Relaxed structures: TiNiSi

Films of TiNiSi with (100) faces were cut to different thicknesses. Each has the bulk's composition, and bare surfaces. The in-plane lattice was held at the bulk's, and all atoms relaxed.

The (100) surface of TiNiSi (Pnma), 6.1 Å film, relaxed in PBEsol (VASP):
12
Lattice="3.6268 0 0 0 6.9522 0 0 0 18.8977" pbc="T T F"
Si 0.907 6.34 6.592
Ni 2.72 0.411 7.337
Ti 2.72 4.812 7.661
Ti 0.907 2.019 8.049
Ni 0.907 6.49 8.932
Si 0.907 4.261 9.351
Si 2.72 0.784 9.547
Ni 2.72 3.014 9.966
Ti 2.72 5.495 10.849
Ti 0.907 1.336 11.237
Ni 0.907 3.888 11.56
Si 2.72 2.864 12.305

The (100) surface of TiNiSi (Pnma), 9.1 Å film, relaxed in PBEsol (VASP):
18
Lattice="3.6268 0 0 0 6.9522 0 0 0 21.9439" pbc="T T F"
Si 0.907 6.29 6.577
Ni 2.72 0.425 7.245
Ti 2.72 4.802 7.737
Ti 0.907 2.122 8.023
Ni 0.907 6.519 8.886
Si 2.72 0.878 9.414
Si 0.907 4.275 9.479
Ni 2.72 3.063 10.114
Ti 2.72 5.657 10.802
Ti 0.907 1.295 11.141
Ni 0.907 3.889 11.83
Si 2.72 2.677 12.465
Si 0.907 6.074 12.53
Ni 2.72 0.433 13.057
Ti 2.72 4.83 13.921
Ti 0.907 2.15 14.207
Ni 0.907 6.527 14.699
Si 2.72 0.662 15.367

The (100) surface of TiNiSi (Pnma), 12.2 Å film, relaxed in PBEsol (VASP):
24
Lattice="3.6268 0 0 0 6.9522 0 0 0 24.9902" pbc="T T F"
Si 0.907 6.275 6.575
Ni 2.72 0.413 7.247
Ti 2.72 4.796 7.735
Ti 0.907 2.109 8.025
Ni 0.907 6.513 8.882
Si 2.72 0.862 9.42
Si 0.907 4.278 9.479
Ni 2.72 3.052 10.088
Ti 2.72 5.655 10.839
Ti 0.907 1.256 11.146
Ni 0.907 3.883 11.805
Si 2.72 2.622 12.395
Si 0.907 6.098 12.596
Ni 2.72 0.407 13.185
Ti 2.72 4.732 13.844
Ti 0.907 2.179 14.151
Ni 0.907 6.528 14.902
Si 2.72 0.802 15.511
Si 0.907 4.339 15.57
Ni 2.72 3.037 16.108
Ti 2.72 5.585 16.966
Ti 0.907 1.32 17.255
Ni 0.907 3.889 17.743
Si 2.72 2.799 18.415
